Relaxed structures: La3AgSnS7

In La3AgSnS7, one S atom in 14 (site 2 of 3) was replaced by P, Cl or Se. All runs used one cell of 24 atoms, in which the atoms and the lattice relaxed.

La3AgSnS7 (P63), relaxed in HSE06:
{"group": "P6_3", "cell": {"a": 10.456, "c": 6.036}, "sites": [["Ag", "2a", 0, 0, 0.4966], ["La", "6c", 0.1304, 0.7716, 0.9216], ["S", "2b", "1/3", "2/3", 0.7332], ["S", "6c", 0.0961, 0.516, 0.1753], ["S", "6c", 0.1002, 0.8332, 0.4487], ["Sn", "2b", "1/3", "2/3", 0.3438]]}

La3AgSnS7 (P63), relaxed in r2SCAN+D3(BJ):
{"group": "P6_3", "cell": {"a": 10.418, "c": 6.01}, "sites": [["Ag", "2a", 0, 0, 0.4908], ["La", "6c", 0.1324, 0.7731, 0.9221], ["S", "2b", "1/3", "2/3", 0.7353], ["S", "6c", 0.0936, 0.5165, 0.1777], ["S", "6c", 0.1014, 0.8338, 0.4468], ["Sn", "2b", "1/3", "2/3", 0.3444]]}

P substituting for S (site 2 of 3) in La3AgSnS7 (P63), 1 in 14, spin-polarized, relaxed in HSE06:
24
Lattice="-0.013 -0.0195 5.9927 10.4762 -0.0639 -0.022 -5.2929 9.1323 -0.0176" pbc="T T T"
Ag -0.002 0.001 0.077
S 8.208 0.854 0.317
S 1.934 1.509 0.326
S 5.587 6.66 0.289
La 2.614 7.006 0.414
La -2.197 8.007 0.447
La -0.467 3.249 0.472
Sn 5.244 3.029 0.922
S -0.07 6.077 1.528
S 4.904 0.875 1.93
S 3.519 4.383 1.899
S 7.28 3.807 1.951
Ag 0.009 0 3.073
S -0.357 2.423 3.333
S 3.253 7.584 3.278
S -3.009 8.234 3.321
La 5.68 5.825 3.416
La 7.397 1.143 3.464
La 2.559 2.086 3.459
Sn -0.142 5.979 3.91
S 5.221 2.997 4.566
P -2.22 4.988 4.821
S 1.681 4.691 4.871
S 0.264 8.158 4.888

P substituting for S (site 2 of 3) in La3AgSnS7 (P63), 1 in 14, spin-polarized, relaxed in PBEsol:
24
Lattice="-0.0273 -0.0297 5.8803 10.3452 -0.1305 -0.0471 -5.2853 9.0258 -0.0204" pbc="T T T"
Ag 10.327 -0.113 0.074
S 8.094 0.841 0.328
S 1.948 1.435 0.314
S 5.384 6.524 0.285
La -0.398 3.209 0.423
La 2.48 6.928 0.395
La -2.262 7.79 0.398
Sn 5.214 2.979 0.901
S -0.135 5.971 1.447
S 3.396 4.282 1.827
S 4.891 0.796 1.881
S 7.281 3.897 1.905
Ag -5.269 8.999 3.033
S -0.296 2.368 3.236
S 3.108 7.479 3.234
S -3.027 8.068 3.257
La 7.352 1.164 3.394
La 2.553 1.978 3.371
La 5.464 5.717 3.351
Sn -0.267 5.821 3.846
S 5.162 2.932 4.414
S 1.667 4.6 4.741
P -2.366 4.744 4.699
S 0.155 8.047 4.764

P substituting for S (site 2 of 3) in La3AgSnS7 (P63), 1 in 14, spin-polarized, relaxed in r2SCAN:
24
Lattice="-0.0123 -0.0203 6.0125 10.5069 -0.0582 -0.0208 -5.3033 9.1475 -0.0195" pbc="T T T"
Ag -0.002 0.001 0.115
S 8.24 0.867 0.317
S 1.94 1.503 0.322
S 5.599 6.679 0.286
La 2.622 7.028 0.412
La -2.198 8.008 0.441
La -0.458 3.261 0.47
Sn 5.258 3.033 0.924
S -0.062 6.091 1.538
S 4.929 0.867 1.928
S 7.301 3.828 1.947
S 3.52 4.388 1.899
Ag 0.009 -0.002 3.12
S -0.351 2.422 3.34
S 3.269 7.608 3.285
S -3.02 8.243 3.324
La 5.693 5.835 3.427
La 7.421 1.156 3.473
La 2.572 2.083 3.467
Sn -0.139 5.994 3.925
S 5.233 3.002 4.582
P -2.22 4.999 4.836
S 1.702 4.707 4.879
S 0.265 8.187 4.896

P substituting for S (site 2 of 3) in La3AgSnS7 (P63), 1 in 14, spin-polarized, relaxed in r2SCAN+D3(BJ):
24
Lattice="-0.0114 -0.0206 5.9733 10.4402 -0.0586 -0.0192 -5.2704 9.0834 -0.0208" pbc="T T T"
Ag -0.002 0.002 0.091
S 8.183 0.874 0.327
S 1.942 1.488 0.326
S 5.55 6.619 0.294
La 2.595 6.989 0.415
La -2.19 7.927 0.436
La -0.439 3.243 0.47
Sn 5.227 3.012 0.92
S -0.061 6.049 1.522
S 4.909 0.844 1.913
S 7.268 3.824 1.931
S 3.478 4.355 1.882
Ag 0.009 -0.003 3.076
S -0.34 2.416 3.325
S 3.235 7.555 3.274
S -2.997 8.169 3.305
La 2.566 2.055 3.446
La 5.639 5.79 3.411
La 7.379 1.164 3.456
Sn -0.141 5.95 3.904
S 5.202 2.982 4.544
S 1.709 4.673 4.844
P -2.218 4.949 4.807
S 0.256 8.146 4.859

Cl substituting for S (site 2 of 3) in La3AgSnS7 (P63), 1 in 14, spin-polarized, relaxed in HSE06:
24
Lattice="-0.0321 -0.0149 6.0759 10.4895 0.006 -0.0559 -5.2399 9.0116 0.0058" pbc="T T T"
Ag 0.002 0.011 0.024
S 8.253 0.982 0.25
S 1.943 1.486 0.311
S 5.567 6.626 0.269
La 2.66 6.998 0.399
La -0.417 3.243 0.482
La -2.152 7.84 0.469
Sn 5.241 3.009 0.937
S 0.042 6.035 1.44
S 3.513 4.345 1.937
S 4.905 0.854 1.952
S 7.245 3.792 2.007
Ag 0.013 -0.001 3.064
S -0.322 2.431 3.334
S 3.297 7.543 3.28
S -2.973 8.024 3.364
La 7.391 1.199 3.501
La 2.583 2.047 3.518
La 5.632 5.756 3.496
Sn 0.039 6.011 3.871
S 5.202 2.978 4.659
S 1.782 4.643 4.949
S 0.329 8.196 4.973
Cl -2.337 5.004 5.168

Cl substituting for S (site 2 of 3) in La3AgSnS7 (P63), 1 in 14, spin-polarized, relaxed in PBEsol:
24
Lattice="-0.0141 -0.0092 5.9545 10.3746 -0.0003 -0.0243 -5.1879 8.9236 -0.0014" pbc="T T T"
Ag -0.001 0.011 0.15
S 8.147 0.95 0.308
S 5.514 6.55 0.322
S 1.917 1.482 0.351
La -0.426 3.211 0.44
La 2.626 6.924 0.395
La -2.14 7.762 0.431
Sn 5.191 2.977 0.905
S 0.013 5.966 1.363
S 4.861 0.804 1.911
S 3.443 4.32 1.896
S 7.219 3.775 1.952
Ag 0.016 0.009 3.129
S -0.328 2.42 3.311
S 3.266 7.456 3.269
S -2.934 7.965 3.326
La 7.325 1.183 3.419
La 2.561 2.019 3.432
La 5.574 5.703 3.412
Sn 0.052 5.933 3.806
S 5.168 2.95 4.499
S 1.839 4.567 4.859
S 0.33 8.159 4.873
Cl -2.315 4.972 4.998

Cl substituting for S (site 2 of 3) in La3AgSnS7 (P63), 1 in 14, spin-polarized, relaxed in r2SCAN:
24
Lattice="-0.0326 -0.0157 6.0866 10.5198 0.0077 -0.0566 -5.2536 9.032 0.0049" pbc="T T T"
Ag 0.001 0.013 0.073
S 8.28 0.987 0.249
S 1.948 1.483 0.311
S 5.58 6.648 0.272
La 2.665 7.021 0.396
La -0.414 3.253 0.474
La -2.158 7.848 0.46
Sn 5.26 3.016 0.936
S 0.046 6.05 1.44
S 4.932 0.848 1.944
S 3.516 4.35 1.93
S 7.27 3.815 2.002
Ag 0.014 0 3.12
S -0.321 2.434 3.342
S 3.31 7.571 3.287
S -2.987 8.039 3.369
La 7.415 1.211 3.503
La 2.594 2.045 3.516
La 5.642 5.769 3.497
Sn 0.039 6.019 3.876
S 5.217 2.985 4.663
S 1.802 4.657 4.946
S 0.319 8.219 4.967
Cl -2.354 5.005 5.164

Cl substituting for S (site 2 of 3) in La3AgSnS7 (P63), 1 in 14, spin-polarized, relaxed in r2SCAN+D3(BJ):
24
Lattice="-0.0297 -0.0148 6.0344 10.4612 0.0121 -0.0514 -5.2205 8.9798 0.0038" pbc="T T T"
Ag 0.001 0.013 0.07
S 8.229 0.99 0.269
S 1.945 1.477 0.323
S 5.551 6.604 0.29
La 2.649 6.989 0.398
La -0.407 3.24 0.465
La -2.144 7.794 0.45
Sn 5.235 3.002 0.926
S 0.042 6.014 1.427
S 4.915 0.832 1.922
S 3.484 4.33 1.907
S 7.244 3.81 1.978
Ag 0.016 0 3.09
S -0.316 2.43 3.329
S 3.288 7.528 3.277
S -2.956 7.986 3.352
La 7.381 1.218 3.472
La 2.588 2.027 3.484
La 5.607 5.737 3.467
Sn 0.038 5.992 3.852
S 5.19 2.971 4.608
S 1.811 4.633 4.9
S 0.321 8.195 4.925
Cl -2.35 4.959 5.104

Se substituting for S (site 2 of 3) in La3AgSnS7 (P63), 1 in 14, relaxed in HSE06:
24
Lattice="0.0081 -0.0054 6.0752 10.4694 -0.0316 0.0142 -5.262 9.074 -0.0153" pbc="T T T"
S 8.221 0.905 0.313
S 1.941 1.491 0.302
S 5.532 6.627 0.297
La -0.451 3.23 0.529
La 2.64 7.008 0.481
La -2.184 7.891 0.502
Sn 5.223 2.999 0.956
S 0.002 6.048 1.62
S 4.912 0.851 1.988
S 7.236 3.792 1.99
S 3.508 4.35 1.965
Ag 10.469 -0.033 3.028
S -0.319 2.412 3.344
S 3.267 7.561 3.325
S -3.006 8.145 3.325
La 7.404 1.19 3.545
La 2.578 2.039 3.532
La 5.662 5.793 3.498
Sn 0.028 6.037 3.976
S 5.223 2.998 4.676
S 1.72 4.677 5.009
Se -2.102 5.182 5.012
S 0.315 8.189 5.01
Ag 0.016 -0.006 6.052

Se substituting for S (site 2 of 3) in La3AgSnS7 (P63), 1 in 14, relaxed in PBEsol:
24
Lattice="0.0101 -0.0049 5.9646 10.3534 -0.0356 0.0175 -5.2076 8.979 -0.0162" pbc="T T T"
Ag 0.008 0.001 0.097
S 8.121 0.887 0.348
S 1.922 1.484 0.333
S 5.479 6.55 0.326
La 2.607 6.936 0.448
La -0.441 3.195 0.498
La -2.17 7.804 0.464
Sn 5.165 2.965 0.914
S -0.007 5.986 1.516
S 4.862 0.798 1.938
S 7.193 3.775 1.94
S 3.427 4.322 1.91
Ag 10.356 -0.037 3.096
S -0.323 2.391 3.322
S 3.227 7.47 3.299
S -2.966 8.061 3.302
La 2.549 2.011 3.445
La 5.589 5.734 3.409
La 7.33 1.178 3.458
Sn 0.026 5.97 3.88
S 5.169 2.968 4.517
S 1.742 4.605 4.901
Se -2.117 5.096 4.906
S 0.307 8.144 4.902

Se substituting for S (site 2 of 3) in La3AgSnS7 (P63), 1 in 14, relaxed in r2SCAN:
24
Lattice="0.0076 -0.0048 6.086 10.5008 -0.0308 0.0133 -5.2771 9.1008 -0.014" pbc="T T T"
Ag 0.007 0 0.036
S 8.251 0.911 0.313
S 1.945 1.489 0.302
S 5.545 6.653 0.3
La -0.446 3.243 0.523
La 2.645 7.033 0.475
La -2.192 7.909 0.495
Sn 5.238 3.007 0.954
S 0.002 6.068 1.619
S 4.935 0.847 1.981
S 7.259 3.814 1.983
S 3.508 4.359 1.958
Ag 10.501 -0.033 3.092
S -0.316 2.415 3.35
S 3.28 7.59 3.333
S -3.02 8.168 3.332
La 7.428 1.2 3.544
La 2.589 2.041 3.532
La 5.674 5.81 3.498
Sn 0.028 6.057 3.98
S 5.237 3.007 4.679
S 1.736 4.697 5.007
Se -2.108 5.187 5.011
S 0.307 8.222 5.009

Se substituting for S (site 2 of 3) in La3AgSnS7 (P63), 1 in 14, relaxed in r2SCAN+D3(BJ):
24
Lattice="0.0076 -0.0038 6.0441 10.4325 -0.0316 0.0133 -5.2437 9.0421 -0.0125" pbc="T T T"
Ag 0.007 0 0.013
S 8.191 0.914 0.325
S 1.945 1.479 0.313
S 5.504 6.599 0.311
La -0.43 3.226 0.523
La 2.62 6.995 0.474
La -2.183 7.843 0.494
Sn 5.203 2.988 0.948
S -0.001 6.029 1.598
S 3.465 4.332 1.941
S 4.911 0.827 1.965
S 7.22 3.805 1.966
Ag 10.433 -0.034 3.048
S -0.308 2.409 3.341
S 3.246 7.541 3.324
S -2.995 8.104 3.325
La 7.384 1.205 3.522
La 2.581 2.018 3.511
La 5.623 5.769 3.478
Sn 0.028 6.02 3.953
S 5.204 2.989 4.638
S 1.744 4.667 4.968
Se -2.103 5.136 4.972
S 0.293 8.187 4.97
